Relaxed structures: Ag7Al

One point defect at a time was put into Ag7Al: Ag vacancy (next to 12 Ag); Al-on-Ag antisite (next to 12 Ag); Ag vacancy (next to 10 Ag and 2 Al). The perfect cell has 32 atoms. Its lattice was held, and the atoms relaxed.

Ag7Al (C2/m), relaxed in r2SCAN:
{"group": "C2/m", "cell": {"a": 5.791, "b": 5.791, "c": 8.595, "beta": 109.69}, "sites": [["Ag", "2a", 0, 0, 0], ["Ag", "4i", 0.2491, 0, 0.4979], ["Ag", "8j", 0.1277, 0.25, 0.7557], ["Al", "2b", 0, 0.5, 0]]}

Ag7Al (C2/m), relaxed in PBEsol:
{"group": "C2/m", "cell": {"a": 5.705, "b": 5.705, "c": 8.567, "beta": 109.45}, "sites": [["Ag", "2a", 0, 0, 0], ["Ag", "4i", 0.2485, 0, 0.4973], ["Ag", "8j", 0.1274, 0.25, 0.7548], ["Al", "2b", 0, 0.5, 0]]}

Ag7Al (C2/m), relaxed in r2SCAN+D3(BJ):
{"group": "C2/m", "cell": {"a": 5.74, "b": 5.74, "c": 8.542, "beta": 109.63}, "sites": [["Ag", "2a", 0, 0, 0], ["Ag", "4i", 0.2491, 0, 0.498], ["Ag", "8j", 0.1277, 0.25, 0.7555], ["Al", "2b", 0, 0.5, 0]]}

A neutral Ag vacancy (next to 12 Ag) in Ag7Al (C2/m), 32-atom cell, relaxed in r2SCAN:
31
Lattice="-8.1904 0 0 0 8.1904 0 2.0476 2.0476 -8.0928" pbc="T T T"
Ag -6.139 2.051 -8.088
Al -4.088 4.103 -8.086
Al -0.011 4.104 -8.067
Al -4.086 8.179 -8.067
Ag -4.089 2.046 -6.107
Ag -0.008 2.041 -6.111
Ag -6.144 4.102 -6.107
Ag -2.048 4.117 -6.1
Ag -4.074 6.143 -6.1
Ag -0.021 6.149 -6.103
Ag -6.15 8.182 -6.111
Ag -2.042 8.169 -6.103
Ag -6.146 2.045 -4.067
Ag -2.045 2.045 -4.066
Ag -6.145 6.146 -4.066
Ag -4.054 4.136 -4.035
Ag -0.04 4.139 -4.032
Ag -0.044 8.147 -4.024
Ag -4.051 8.15 -4.032
Ag -4.087 2.049 -1.994
Ag -0.006 2.048 -1.984
Ag -6.142 4.103 -1.994
Ag -2.047 4.115 -1.993
Ag -4.076 6.143 -1.993
Ag -0.017 6.143 -1.979
Ag -6.142 8.185 -1.984
Ag -2.047 8.174 -1.979
Ag -4.099 0.003 -0.009
Ag -4.097 4.093 -0.01
Ag 0.003 4.091 -0.009
Al -2.055 6.135 -0.014

A neutral Ag vacancy (next to 12 Ag) in Ag7Al (C2/m), 32-atom cell, relaxed in PBEsol:
31
Lattice="-8.0674 0 0 0 8.0674 0 2.0169 2.0169 -8.0787" pbc="T T T"
Ag -6.045 2.022 -8.076
Al -4.027 4.04 -8.074
Al -0.01 4.04 -8.054
Al -4.027 8.058 -8.054
Ag -4.028 2.016 -6.086
Ag -0.007 2.011 -6.093
Ag -6.052 4.04 -6.086
Ag -2.016 4.055 -6.082
Ag -4.012 6.051 -6.082
Ag -0.021 6.056 -6.087
Ag -2.011 8.046 -6.087
Ag -6.057 8.06 -6.093
Ag -6.054 2.013 -4.065
Ag -2.014 2.015 -4.064
Ag -6.053 6.053 -4.064
Ag -3.99 4.078 -4.023
Ag -0.043 4.08 -4.022
Ag -3.988 8.025 -4.022
Ag -0.046 8.021 -4.014
Ag -4.027 2.018 -2.002
Ag -0.005 2.018 -1.992
Ag -6.049 4.04 -2.002
Ag -2.017 4.051 -1.994
Ag -4.017 6.051 -1.994
Ag -0.016 6.051 -1.981
Ag -6.05 8.062 -1.992
Ag -2.017 8.052 -1.981
Ag -4.039 0.005 -0.008
Ag -8.062 4.028 -0.008
Ag -4.038 4.03 -0.012
Al -2.023 6.044 -0.011

A neutral Ag vacancy (next to 12 Ag) in Ag7Al (C2/m), 32-atom cell, relaxed in r2SCAN+D3(BJ):
31
Lattice="-8.1183 0 0 0 8.1183 0 2.0296 2.0296 -8.0456" pbc="T T T"
Ag -6.086 2.033 -8.042
Al -4.052 4.066 -8.039
Al -0.01 4.067 -8.023
Al -4.051 8.109 -8.023
Ag -4.053 2.028 -6.068
Ag -0.008 2.024 -6.072
Ag -6.09 4.065 -6.068
Ag -2.029 4.084 -6.061
Ag -4.035 6.089 -6.061
Ag -0.025 6.094 -6.063
Ag -6.095 8.111 -6.072
Ag -2.024 8.094 -6.063
Ag -6.092 2.026 -4.041
Ag -2.027 2.028 -4.041
Ag -4.013 4.106 -4.012
Ag -0.046 4.108 -4.01
Ag -6.091 6.092 -4.041
Ag -4.01 8.073 -4.01
Ag -0.049 8.069 -4.001
Ag -4.051 2.03 -1.986
Ag -0.006 2.03 -1.975
Ag -6.088 4.067 -1.986
Ag -2.029 4.082 -1.986
Ag -4.036 6.089 -1.986
Ag -0.021 6.089 -1.971
Ag -6.088 8.112 -1.975
Ag -2.029 8.098 -1.971
Ag -4.063 0.003 -0.007
Ag -8.115 4.056 -0.007
Ag -4.061 4.057 -0.013
Al -2.037 6.081 -0.01

A neutral Al-on-Ag antisite (next to 12 Ag) in Ag7Al (C2/m), 32-atom cell, relaxed in r2SCAN:
32
Lattice="-8.1904 0 0 0 8.1904 0 2.0476 2.0476 -8.0928" pbc="T T T"
Al -4.099 4.092 -8.077
Al 0.008 8.198 -8.059
Ag -4.093 2.047 -6.117
Ag -0.003 2.051 -6.106
Ag -6.144 4.097 -6.117
Ag -2.048 4.111 -6.107
Ag -4.08 6.143 -6.107
Ag -0.017 6.14 -6.095
Ag -6.139 8.187 -6.106
Ag -2.051 8.173 -6.095
Ag -2.051 2.049 -4.059
Ag -6.14 2.051 -4.063
Ag -6.142 6.139 -4.059
Al -2.05 6.141 -4.088
Ag -4.069 4.122 -4.034
Ag -0.025 4.12 -4.026
Ag -4.071 8.166 -4.026
Ag -0.025 8.166 -4.029
Ag -4.093 2.047 -1.98
Ag -0.001 2.048 -1.984
Ag -6.143 4.098 -1.98
Ag -2.047 4.116 -1.99
Ag -4.075 6.143 -1.99
Ag -0.02 6.144 -1.992
Ag -6.143 8.189 -1.984
Ag -2.046 8.17 -1.992
Al -2.044 2.042 -0.003
Ag -4.091 4.099 -0.018
Ag -0.005 4.098 -0.002
Al -6.148 6.147 -0.003
Ag -4.092 8.185 -0.002
Ag -0.004 8.186 -0.01

A neutral Al-on-Ag antisite (next to 12 Ag) in Ag7Al (C2/m), 32-atom cell, relaxed in PBEsol:
32
Lattice="-8.0674 0 0 0 8.0674 0 2.0169 2.0169 -8.0787" pbc="T T T"
Al -4.036 4.031 -8.069
Al 0.002 4.03 -8.072
Al -4.037 8.069 -8.072
Al 0.004 8.072 -8.051
Ag -4.032 2.016 -6.101
Ag -0.003 2.018 -6.093
Ag -6.051 4.036 -6.101
Ag -2.017 4.046 -6.09
Ag -0.014 6.05 -6.08
Ag -4.021 6.05 -6.09
Ag -6.05 8.065 -6.093
Ag -2.017 8.053 -6.08
Ag -6.048 2.019 -4.066
Ag -2.019 2.018 -4.061
Ag -6.05 6.048 -4.061
Al -2.016 6.052 -4.082
Ag -4.008 4.06 -4.02
Ag -0.025 4.058 -4.014
Ag -4.009 8.042 -4.014
Ag -0.024 8.043 -4.012
Ag -4.031 2.017 -1.985
Ag -0.002 2.017 -1.989
Ag -6.051 4.036 -1.985
Ag -2.017 4.049 -1.989
Ag -4.019 6.05 -1.989
Ag -0.014 6.051 -1.989
Ag -6.05 8.066 -1.989
Ag -2.016 8.053 -1.989
Ag -4.032 4.036 -0.015
Ag -0.003 4.034 -0.005
Ag -4.033 8.064 -0.005
Ag -0.002 8.066 -0.011

A neutral Al-on-Ag antisite (next to 12 Ag) in Ag7Al (C2/m), 32-atom cell, relaxed in r2SCAN+D3(BJ):
32
Lattice="-8.1183 0 0 0 8.1183 0 2.0296 2.0296 -8.0456" pbc="T T T"
Al -4.063 4.056 -8.031
Al 0.007 8.126 -8.013
Ag -4.057 2.029 -6.081
Ag -0.003 2.032 -6.069
Ag -6.089 4.061 -6.081
Ag -2.03 4.074 -6.07
Ag -4.045 6.088 -6.07
Ag -0.017 6.086 -6.059
Ag -6.086 8.115 -6.069
Ag -2.032 8.102 -6.059
Al -2.031 6.087 -4.064
Ag -6.086 2.033 -4.04
Ag -2.033 2.031 -4.036
Ag -4.033 4.085 -4.01
Ag -0.024 4.083 -4.002
Ag -6.087 6.085 -4.036
Ag -4.035 8.094 -4.002
Ag -0.024 8.094 -4.006
Ag -4.057 2.029 -1.969
Ag -0.001 2.03 -1.973
Ag -6.089 4.062 -1.969
Ag -2.029 4.079 -1.979
Ag -4.039 6.089 -1.979
Ag -0.02 6.09 -1.981
Ag -6.089 8.117 -1.973
Ag -2.028 8.099 -1.981
Al -2.026 2.024 -0.002
Ag -4.055 4.063 -0.017
Ag -0.005 4.062 -0.002
Al -6.094 6.092 -0.002
Ag -4.056 8.113 -0.002
Ag -0.004 8.115 -0.01

A neutral Ag vacancy (next to 10 Ag and 2 Al) in Ag7Al (C2/m), 32-atom cell, relaxed in r2SCAN:
31
Lattice="-8.1904 0 0 0 8.1904 0 2.0476 2.0476 -8.0928" pbc="T T T"
Ag -2.045 2.147 -8.055
Al 0.003 4.099 -8.072
Ag 2.039 6.148 -8.087
Al -4.054 8.187 -8.074
Al -0.045 8.187 -8.057
Ag -2.04 6.042 -8.041
Ag -4.068 2.093 -6.125
Ag -0.026 2.092 -6.113
Ag -6.143 4.093 -6.115
Ag -4.072 6.097 -6.117
Ag -0.023 6.1 -6.103
Ag -6.143 8.192 -6.124
Ag -2.05 8.193 -6.14
Ag -6.139 2.051 -4.072
Ag -2.05 2.068 -4.09
Ag -6.139 6.139 -4.071
Ag -2.052 6.121 -4.09
Ag -4.087 8.19 -4.052
Ag -4.079 4.096 -4.049
Ag -0.016 4.093 -4.04
Ag -0.008 8.192 -4.047
Ag -0.007 2.047 -1.991
Ag -4.087 2.051 -1.992
Ag -6.135 4.103 -1.96
Ag -2.056 4.105 -1.983
Ag -4.091 6.14 -1.964
Ag -0.003 6.143 -1.98
Ag -6.134 8.184 -1.984
Ag -2.055 8.181 -1.969
Al -6.147 2.05 -0.001
Ag -8.189 8.183 -0.002

A neutral Ag vacancy (next to 10 Ag and 2 Al) in Ag7Al (C2/m), 32-atom cell, relaxed in PBEsol:
31
Lattice="-8.0674 0 0 0 8.0674 0 2.0169 2.0169 -8.0787" pbc="T T T"
Al -4.033 4.037 -8.072
Al -0.001 4.037 -8.056
Ag 2.011 6.06 -8.069
Al -3.998 8.063 -8.059
Ag -6.05 10.073 -8.075
Ag -2.015 2.102 -8.05
Ag -2.012 5.965 -8.039
Al -0.039 8.064 -8.048
Ag -4 2.068 -6.106
Ag -0.033 2.067 -6.095
Ag -6.05 4.032 -6.097
Ag -4.003 6.001 -6.098
Ag -0.031 6.002 -6.087
Ag -6.051 8.069 -6.101
Ag -2.018 8.069 -6.12
Ag -6.048 2.021 -4.072
Ag -2.019 2.037 -4.082
Ag -6.048 6.046 -4.071
Ag -2.02 6.029 -4.082
Ag -4.018 4.034 -4.034
Ag -0.016 4.031 -4.026
Ag -4.025 8.068 -4.042
Ag -0.007 8.07 -4.036
Ag -4.028 2.019 -1.995
Ag -0.005 2.016 -1.989
Ag -6.046 4.038 -1.969
Ag -2.022 4.041 -1.982
Ag -4.032 6.049 -1.976
Ag -0.001 6.051 -1.985
Ag -6.045 8.063 -1.987
Ag -2.022 8.059 -1.975

A neutral Ag vacancy (next to 10 Ag and 2 Al) in Ag7Al (C2/m), 32-atom cell, relaxed in r2SCAN+D3(BJ):
31
Lattice="-8.1183 0 0 0 8.1183 0 2.0296 2.0296 -8.0456" pbc="T T T"
Ag -2.028 2.135 -8.006
Al -4.061 4.062 -8.043
Al 0.001 4.062 -8.023
Ag -2.024 5.981 -7.993
Ag 2.023 6.095 -8.038
Al -4.02 8.114 -8.026
Al -0.042 8.116 -8.011
Ag -4.028 2.08 -6.086
Ag -0.03 2.079 -6.076
Ag -6.089 4.057 -6.077
Ag -4.031 6.038 -6.08
Ag -0.028 6.041 -6.066
Ag -6.089 8.12 -6.085
Ag -2.031 8.12 -6.106
Ag -2.031 2.055 -4.069
Ag -2.034 6.063 -4.067
Ag -6.086 2.033 -4.049
Ag -4.039 4.061 -4.028
Ag -0.02 4.057 -4.019
Ag -6.085 6.085 -4.046
Ag -4.05 8.116 -4.031
Ag -0.009 8.12 -4.025
Ag -4.051 2.033 -1.988
Ag -0.007 2.029 -1.979
Ag -6.081 4.066 -1.953
Ag -2.038 4.069 -1.967
Ag -0.003 6.089 -1.97
Ag -6.08 8.113 -1.973
Ag -2.037 8.109 -1.96
Ag -4.056 6.086 -1.949
Ag -8.117 8.109 0
